Ni8Ag2Cu2Sn3Sb (I4/mmm)

Ni8Ag2Cu2Sn3Sb was derived from Ni4AgCuSn2 (P4/mmm; itself made from Ni2CuSn by substitution) by replacing 25% of the Sn by Sb in an ordered pattern.

Method
We optimised the atoms and lattice with plane-wave PBEsol in VASP, keeping the symmetry. For comparison we relaxed it with the machine-learned potential PET-OMat-S.

Computing times, on virtual CPUs of a shared server
Method | k-points | One run
PBEsol (VASP) | 6×6×6 | 2.8 min on 4 CPUs
PET-OMat-S | n/a | under 1 s on 1 CPU
One run is the wall time to compute the 16-atom cell from scratch, at fixed geometry with those k-points, plus any analysis of its bands, orbitals and charges, which differs between methods.

The density of states is a broadened average over interpolated bands, and can be 20% or more from the value at the Fermi level itself. The properties listed below are for a state with no moment on Ni. The k-mesh alone can make changes of about 3% in the density of states, so its trend here is hardly resolved.

Structure
data_Ni8Ag2Cu2Sn3Sb
_symmetry_space_group_name_H-M 'I4/mmm'
_symmetry_Int_Tables_number 139
_cell_length_a 5.9
_cell_length_b 5.9
_cell_length_c 12.392
_cell_angle_alpha 90
_cell_angle_beta 90
_cell_angle_gamma 90
loop_
_atom_site_label
_atom_site_fract_x
_atom_site_fract_y
_atom_site_fract_z
Ni1 0.2459 0.2459 0.117
Cu1 0 0.5 0
Ag1 0 0 0.2545
Sb1 0 0 0
Sn1 0 0 0.5
Sn2 0 0.5 0.25

Stability
At 0 K, PET-OMat-S finds no imaginary vibration in a supercell of 64 atoms. Its PBEsol energy of mixing from Ni4AgCuSn2 and Ni4AgCuSb2 in the P4/mmm structure is −9 meV/atom.

Properties
Property | Method and value
Formation energy (eV/atom) | PBEsol gives −0.134, PET-OMat-S gives −0.086
Volume per atom (Å³) | PBEsol gives 13.48, PET-OMat-S gives 14.02
Bulk modulus (GPa) | PET-OMat-S gives 140
Density of states within 0.4 eV of E_F (states/eV per atom) | PBEsol gives 0.54

It has no band gap in PBEsol, and the states at the Fermi level are mainly Ni d.